Relaxed structures: Zr4RuN2

In Zr4RuN2, one Zr atom in 16 (next to 2 N and 2 Ru) was replaced by Sc, Ti or Hf. All runs used one cell of 28 atoms, in which the atoms and the lattice relaxed.

Zr4RuN2 (Cmcm), relaxed in r2SCAN+SOC:
{"group": "Cmcm", "cell": {"a": 3.295, "b": 11.17, "c": 11.819}, "sites": [["N", "8f", 0, 0.3673, 0.0584], ["Ru", "4c", 0, 0.1089, 0.25], ["Zr", "4a", 0, 0, 0], ["Zr", "4c", 0, 0.4275, 0.25], ["Zr", "8f", 0, 0.2683, 0.6083]]}

Sc substituting for Zr (next to 2 N and 2 Ru) in Zr4RuN2 (Cmcm), 1 in 16, relaxed in r2SCAN:
28
Lattice="1.647 5.5756 0 -6.5871 -0.0003 0 3.2936 0.0001 11.8267" pbc="T T T"
Zr -4.934 5.57 0.011
Zr -1.652 5.573 0.009
N -3.294 4.09 0.662
N 0.001 4.097 0.691
Zr -4.933 2.583 1.287
Zr -1.654 2.589 1.282
Ru -3.275 1.22 2.957
Ru -0.02 1.223 2.957
Sc -3.296 4.781 2.957
Zr 0.003 4.771 2.957
Zr -1.654 2.589 4.631
Zr 1.654 2.583 4.626
N 0.001 4.097 5.222
N -3.294 4.09 5.252
Zr -1.652 5.573 5.904
Zr 1.653 5.57 5.902
N -1.647 1.485 6.598
N 1.647 1.479 6.6
Zr -3.295 2.986 7.207
Zr 0.002 2.986 7.189
Zr -1.646 0.807 8.87
Zr 1.647 0.807 8.87
Ru -1.646 4.36 8.87
Ru 1.648 4.36 8.87
Zr -0.002 2.987 10.533
Zr 3.296 2.986 10.551
N -1.647 1.479 11.14
N 1.647 1.485 11.142

Sc substituting for Zr (next to 2 N and 2 Ru) in Zr4RuN2 (Cmcm), 1 in 16, relaxed in PBEsol (doubtful: it relaxed to a cell whose proportions differ from the given one's by over 8%):
28
Lattice="1.6329 5.5195 0 -6.5327 0.0003 0 3.2664 -0.0002 11.7296" pbc="T T T"
Zr -4.894 5.514 0.01
Zr -1.639 5.516 0.009
N -3.267 4.047 0.68
N 0 4.053 0.705
Zr -4.893 2.553 1.264
Zr -1.641 2.56 1.259
Ru -3.251 1.199 2.932
Ru -0.016 1.205 2.932
Sc -3.27 4.725 2.932
Zr 0.003 4.717 2.932
Zr -1.641 2.56 4.606
Zr 1.64 2.553 4.601
N -3.267 4.047 5.185
N 0 4.053 5.16
Zr -1.639 5.516 5.856
Zr 1.639 5.514 5.855
N -1.633 1.472 6.561
N 1.633 1.467 6.564
Zr -3.268 2.96 7.133
Zr 0.002 2.962 7.117
Zr -1.633 0.807 8.796
Zr 1.634 0.807 8.798
Ru -1.634 4.324 8.797
Ru 1.633 4.324 8.798
Zr -0.001 2.96 10.461
Zr 3.268 2.962 10.478
N -1.633 1.467 11.031
N 1.633 1.472 11.033

Sc substituting for Zr (next to 2 N and 2 Ru) in Zr4RuN2 (Cmcm), 1 in 16, relaxed in r2SCAN+SOC:
28
Lattice="1.6471 5.5756 0 -6.5875 -0.0002 0 3.2938 0.0001 11.8265" pbc="T T T"
Zr -4.935 5.57 0.011
Zr -1.652 5.573 0.009
N -3.294 4.09 0.661
N 0.001 4.098 0.691
Zr -4.933 2.583 1.287
Zr -1.654 2.59 1.282
Ru -3.275 1.221 2.957
Ru -0.021 1.223 2.957
Sc -3.297 4.781 2.957
Zr 0.003 4.771 2.957
Zr -1.654 2.59 4.632
Zr 1.654 2.583 4.626
N 0.001 4.098 5.222
N -3.294 4.09 5.252
Zr -1.652 5.573 5.904
Zr 1.653 5.57 5.902
N -1.647 1.485 6.598
N 1.647 1.479 6.6
Zr -3.296 2.986 7.207
Zr 0.002 2.986 7.189
Zr -1.646 0.807 8.87
Zr 1.647 0.808 8.87
Ru -1.646 4.359 8.87
Ru 1.648 4.359 8.87
Zr -0.002 2.986 10.533
Zr 3.296 2.986 10.55
N -1.647 1.479 11.14
N 1.647 1.485 11.142

Sc substituting for Zr (next to 2 N and 2 Ru) in Zr4RuN2 (Cmcm), 1 in 16, relaxed in HSE06:
28
Lattice="1.6383 5.5571 0 -6.552 -0.0004 0 3.276 0.0002 11.7984" pbc="T T T"
Zr -4.909 5.551 0.009
Zr -1.643 5.555 0.008
N -3.276 4.074 0.649
N 0.001 4.082 0.685
Zr -4.908 2.574 1.285
Zr -1.644 2.581 1.279
Ru -3.255 1.229 2.95
Ru -0.022 1.231 2.95
Sc -3.279 4.771 2.95
Zr 0.004 4.763 2.95
Zr -1.644 2.581 4.62
Zr 1.644 2.574 4.614
N 0.001 4.082 5.214
N -3.276 4.074 5.25
Zr -1.643 5.555 5.892
Zr 1.643 5.552 5.891
N -1.639 1.481 6.578
N 1.638 1.476 6.581
Zr -3.278 2.976 7.193
Zr 0.002 2.976 7.174
Zr -1.638 0.798 8.849
Zr 1.638 0.798 8.848
Ru -1.637 4.333 8.849
Ru 1.639 4.333 8.849
Zr -0.002 2.976 10.504
Zr 3.278 2.976 10.523
N -1.638 1.476 11.117
N 1.637 1.481 11.119

Ti substituting for Zr (next to 2 N and 2 Ru) in Zr4RuN2 (Cmcm), 1 in 16, relaxed in r2SCAN:
28
Lattice="1.6412 5.571 0 -6.5661 0.0004 0 3.2831 -0.0002 11.7459" pbc="T T T"
Zr -3.292 0.012 0.03
Zr 0.009 0.015 0.032
N -3.278 4.1 0.746
N -0.005 4.087 0.709
Zr -4.912 2.605 1.298
Zr -1.655 2.595 1.305
Ru -3.336 1.124 2.936
Ru 0.052 1.131 2.936
Ti -3.283 4.751 2.936
Zr -0.001 4.755 2.936
Zr -1.655 2.595 4.568
Zr 1.654 2.605 4.574
N -3.278 4.1 5.127
N -0.005 4.087 5.164
Zr -3.292 0.012 5.843
Zr 0.009 0.015 5.841
N -1.639 1.485 6.536
N 1.639 1.484 6.538
Zr -3.282 2.998 7.13
Zr -0.001 2.995 7.134
Zr -1.641 0.815 8.808
Zr 1.642 0.815 8.811
Ru -1.641 4.356 8.809
Ru 1.642 4.356 8.81
Zr 0.001 2.998 10.489
Zr 3.282 2.995 10.485
N -1.644 1.484 11.081
N 1.644 1.485 11.083

Ti substituting for Zr (next to 2 N and 2 Ru) in Zr4RuN2 (Cmcm), 1 in 16, relaxed in PBEsol (doubtful: it relaxed to a cell whose proportions differ from the given one's by over 8%):
28
Lattice="1.6279 5.5184 0 -6.514 0.0007 0 3.257 -0.0004 11.6449" pbc="T T T"
Zr -3.265 0.01 0.029
Zr 0.008 0.013 0.03
N -0.006 4.046 0.715
N -3.253 4.06 0.759
Zr -4.875 2.577 1.276
Zr -1.641 2.565 1.285
Ru -3.313 1.106 2.911
Ru 0.054 1.112 2.911
Ti -3.256 4.698 2.911
Zr -0.002 4.705 2.911
Zr -1.641 2.565 4.538
Zr 1.639 2.577 4.546
N -0.006 4.046 5.107
N -3.253 4.06 5.064
Zr -3.265 0.01 5.793
Zr 0.008 0.013 5.792
N -1.627 1.474 6.494
N 1.627 1.473 6.497
Zr -3.255 2.975 7.054
Zr -0.001 2.969 7.062
Zr -1.628 0.816 8.732
Zr 1.629 0.816 8.735
Ru -1.629 4.324 8.733
Ru 1.628 4.324 8.735
Zr 0.002 2.975 10.413
Zr 3.256 2.969 10.406
N -1.63 1.474 10.97
N 1.63 1.473 10.973

Ti substituting for Zr (next to 2 N and 2 Ru) in Zr4RuN2 (Cmcm), 1 in 16, relaxed in r2SCAN+SOC:
28
Lattice="1.6413 5.5713 0 -6.5663 0.0004 0 3.2832 -0.0002 11.7453" pbc="T T T"
Zr -3.292 0.012 0.03
Zr 0.009 0.015 0.032
N -3.279 4.1 0.746
N -0.005 4.087 0.709
Zr -4.912 2.606 1.299
Zr -1.656 2.596 1.305
Ru -3.336 1.124 2.936
Ru 0.051 1.13 2.936
Ti -3.283 4.751 2.936
Zr -0.001 4.755 2.936
Zr -1.656 2.596 4.568
Zr 1.654 2.606 4.574
N -3.279 4.1 5.127
N -0.005 4.087 5.163
Zr -3.292 0.012 5.842
Zr 0.009 0.015 5.841
N -1.639 1.485 6.535
N 1.639 1.484 6.537
Zr -3.282 2.998 7.13
Zr -0.001 2.995 7.133
Zr -1.641 0.815 8.807
Zr 1.642 0.815 8.811
Ru -1.641 4.356 8.808
Ru 1.642 4.355 8.81
Zr 0.001 2.998 10.488
Zr 3.282 2.995 10.485
N -1.644 1.484 11.081
N 1.644 1.485 11.082

Ti substituting for Zr (next to 2 N and 2 Ru) in Zr4RuN2 (Cmcm), 1 in 16, relaxed in HSE06:
28
Lattice="1.6321 5.552 0 -6.5289 0.0001 0 3.2645 -0.0001 11.7134" pbc="T T T"
Zr -3.273 0.013 0.03
Zr 0.009 0.016 0.031
N -3.26 4.083 0.737
N -0.005 4.071 0.705
Zr -4.885 2.596 1.297
Zr -1.646 2.587 1.303
Ru -3.315 1.131 2.928
Ru 0.049 1.137 2.928
Ti -3.264 4.741 2.928
Zr -0.001 4.742 2.928
Zr -1.646 2.587 4.554
Zr 1.644 2.596 4.56
N -3.26 4.083 5.119
N -0.005 4.071 5.152
Zr -3.273 0.013 5.827
Zr 0.009 0.016 5.826
N -1.63 1.482 6.514
N 1.63 1.481 6.515
Zr -3.263 2.988 7.113
Zr -0.001 2.985 7.116
Zr -1.632 0.806 8.783
Zr 1.633 0.806 8.787
Ru -1.631 4.329 8.785
Ru 1.633 4.329 8.785
Zr 0.001 2.988 10.457
Zr 3.264 2.985 10.454
N -1.634 1.481 11.055
N 1.634 1.482 11.056

Hf substituting for Zr (next to 2 N and 2 Ru) in Zr4RuN2 (Cmcm), 1 in 16, relaxed in r2SCAN:
28
Lattice="1.6466 5.5856 0 -6.5862 0 0 3.2931 0 11.7965" pbc="T T T"
Zr -3.294 0.003 0.007
Zr 0.001 0.002 0.007
N -3.293 4.108 0.711
N 0 4.102 0.691
Zr -4.94 2.587 1.284
Zr -1.647 2.591 1.281
Ru -3.296 1.209 2.949
Ru 0.003 1.208 2.949
Hf -3.294 4.766 2.949
Zr 0 4.772 2.949
Zr -1.647 2.591 4.617
Zr 1.647 2.587 4.615
N -3.293 4.108 5.187
N 0 4.102 5.207
Zr -3.294 0.003 5.891
Zr 0.001 0.002 5.891
N -1.646 1.483 6.584
N 1.646 1.483 6.586
Zr -3.293 2.999 7.171
Zr 0.001 2.997 7.175
Zr -1.646 0.811 8.848
Zr 1.647 0.811 8.847
Ru -1.646 4.369 8.847
Ru 1.647 4.369 8.848
Zr 0 2.999 10.524
Zr 3.294 2.997 10.52
N -1.647 1.483 11.109
N 1.647 1.483 11.11

Hf substituting for Zr (next to 2 N and 2 Ru) in Zr4RuN2 (Cmcm), 1 in 16, relaxed in PBEsol (doubtful: it relaxed to a cell whose proportions differ from the given one's by over 8%):
28
Lattice="1.6331 5.5295 0 -6.5338 0.0004 0 3.2669 -0.0002 11.706" pbc="T T T"
Zr -3.267 0.003 0.006
Zr 0 0.002 0.006
N -3.268 4.063 0.717
N -0.001 4.058 0.7
Zr -4.901 2.558 1.261
Zr -1.634 2.561 1.258
Ru -3.269 1.193 2.926
Ru 0.002 1.191 2.926
Hf -3.268 4.711 2.926
Zr -0.001 4.718 2.926
Zr -1.634 2.561 4.595
Zr 1.633 2.558 4.592
N -3.268 4.063 5.136
N -0.001 4.058 5.153
Zr -3.267 0.003 5.847
Zr 0 0.002 5.847
N -1.633 1.471 6.55
N 1.633 1.471 6.551
Zr -3.267 2.972 7.103
Zr 0.001 2.97 7.108
Zr -1.633 0.81 8.78
Zr 1.634 0.81 8.779
Ru -1.634 4.333 8.78
Ru 1.633 4.333 8.779
Zr 0 2.972 10.456
Zr 3.268 2.97 10.451
N -1.633 1.471 11.008
N 1.634 1.471 11.009

Hf substituting for Zr (next to 2 N and 2 Ru) in Zr4RuN2 (Cmcm), 1 in 16, relaxed in r2SCAN+SOC:
28
Lattice="1.6466 5.5857 0 -6.5862 0 0 3.2931 0 11.7952" pbc="T T T"
Zr -3.294 0.003 0.007
Zr 0.001 0.002 0.008
N -3.293 4.108 0.711
N 0 4.102 0.691
Zr -4.94 2.588 1.284
Zr -1.648 2.592 1.281
Ru -3.297 1.209 2.949
Ru 0.003 1.207 2.949
Hf -3.294 4.765 2.949
Zr 0 4.772 2.949
Zr -1.648 2.592 4.616
Zr 1.647 2.588 4.614
N -3.293 4.108 5.186
N 0 4.102 5.207
Zr -3.294 0.003 5.89
Zr 0.001 0.002 5.89
N -1.646 1.483 6.583
N 1.646 1.483 6.584
Zr -3.293 2.999 7.17
Zr 0.001 2.997 7.174
Zr -1.646 0.812 8.847
Zr 1.647 0.812 8.846
Ru -1.646 4.369 8.846
Ru 1.647 4.369 8.847
Zr 0 2.999 10.523
Zr 3.294 2.997 10.518
N -1.647 1.483 11.108
N 1.647 1.483 11.11

Hf substituting for Zr (next to 2 N and 2 Ru) in Zr4RuN2 (Cmcm), 1 in 16, relaxed in HSE06:
28
Lattice="1.6378 5.5677 0 -6.5504 -0.0002 0 3.2752 0.0001 11.769" pbc="T T T"
Zr -3.276 0.003 0.004
Zr 0.001 0.002 0.005
N -3.275 4.091 0.697
N 0 4.087 0.684
Zr -4.913 2.578 1.28
Zr -1.638 2.582 1.278
Ru -3.276 1.221 2.942
Ru 0.001 1.218 2.942
Hf -3.275 4.759 2.942
Zr 0 4.765 2.942
Zr -1.638 2.582 4.607
Zr 1.637 2.578 4.604
N -3.275 4.091 5.187
N 0 4.087 5.2
Zr -3.276 0.003 5.88
Zr 0.001 0.002 5.879
N -1.637 1.481 6.566
N 1.637 1.48 6.568
Zr -3.275 2.989 7.158
Zr 0.001 2.987 7.161
Zr -1.638 0.802 8.827
Zr 1.638 0.802 8.826
Ru -1.637 4.344 8.826
Ru 1.638 4.344 8.827
Zr 0 2.989 10.495
Zr 3.276 2.987 10.493
N -1.638 1.48 11.086
N 1.638 1.481 11.088
